Relaxed structures: HfZrSnGeO8

A uniaxial stress strained HfZrSnGeO8 along [001]. Positive strain is tensile. Indices refer to the conventional cell of the ordered crystal (Pm). The atoms and the rest of the lattice relaxed, so that the only stress is the imposed one.

HfZrSnGeO8 (Pm), -0.5% uniaxial strain along [001], relaxed in PBEsol (VASP):
{"group": "Pm", "cell": {"a": 4.725, "b": 3.155, "c": 9.394, "beta": 90.7}, "sites": [["Ge", "1b", 0.5019, 0.5, 0.9977], ["Hf", "1b", 0.501, 0.5, 0.5024], ["O", "1a", 0.3031, 0, 0.6024], ["O", "1a", 0.319, 0, 0.088], ["O", "1a", 0.6807, 0, 0.9068], ["O", "1a", 0.6943, 0, 0.4031], ["O", "1b", 0.1918, 0.5, 0.3405], ["O", "1b", 0.2113, 0.5, 0.8614], ["O", "1b", 0.7826, 0.5, 0.1379], ["O", "1b", 0.8108, 0.5, 0.6592], ["Sn", "1a", 0.0059, 0, 0.7618], ["Zr", "1a", 0.9977, 0, 0.2388]]}

HfZrSnGeO8 (Pm), -1% uniaxial strain along [001], relaxed in PBEsol (VASP):
{"group": "Pm", "cell": {"a": 4.74, "b": 3.157, "c": 9.347, "beta": 90.7}, "sites": [["Ge", "1b", 0.502, 0.5, 0.9977], ["Hf", "1b", 0.501, 0.5, 0.5024], ["O", "1a", 0.3044, 0, 0.6031], ["O", "1a", 0.321, 0, 0.089], ["O", "1a", 0.6787, 0, 0.9057], ["O", "1a", 0.6929, 0, 0.4025], ["O", "1b", 0.1905, 0.5, 0.3411], ["O", "1b", 0.2096, 0.5, 0.8623], ["O", "1b", 0.7841, 0.5, 0.1371], ["O", "1b", 0.8123, 0.5, 0.6585], ["Sn", "1a", 0.0058, 0, 0.7619], ["Zr", "1a", 0.9977, 0, 0.2388]]}

HfZrSnGeO8 (Pm), -1.5% uniaxial strain along [001], relaxed in PBEsol (VASP):
{"group": "Pm", "cell": {"a": 4.755, "b": 3.159, "c": 9.3, "beta": 90.7}, "sites": [["Ge", "1b", 0.502, 0.5, 0.9977], ["Hf", "1b", 0.501, 0.5, 0.5024], ["O", "1a", 0.3056, 0, 0.6037], ["O", "1a", 0.3225, 0, 0.0898], ["O", "1a", 0.6772, 0, 0.9048], ["O", "1a", 0.6916, 0, 0.4019], ["O", "1b", 0.1892, 0.5, 0.3416], ["O", "1b", 0.2084, 0.5, 0.863], ["O", "1b", 0.7852, 0.5, 0.1365], ["O", "1b", 0.8138, 0.5, 0.6578], ["Sn", "1a", 0.0058, 0, 0.7619], ["Zr", "1a", 0.9977, 0, 0.2387]]}

HfZrSnGeO8 (Pm), -1.5% uniaxial strain along [001], other dimensions held, relaxed in PBEsol (VASP):
{"group": "Pm", "cell": {"a": 4.711, "b": 3.152, "c": 9.3, "beta": 90.69}, "sites": [["Ge", "1b", 0.5019, 0.5, 0.9976], ["Hf", "1b", 0.5009, 0.5, 0.5024], ["O", "1a", 0.304, 0, 0.6033], ["O", "1a", 0.3208, 0, 0.0888], ["O", "1a", 0.6789, 0, 0.9057], ["O", "1a", 0.6935, 0, 0.4026], ["O", "1b", 0.1909, 0.5, 0.341], ["O", "1b", 0.2098, 0.5, 0.8624], ["O", "1b", 0.7837, 0.5, 0.137], ["O", "1b", 0.8122, 0.5, 0.6586], ["Sn", "1a", 0.0058, 0, 0.762], ["Zr", "1a", 0.9976, 0, 0.2386]]}
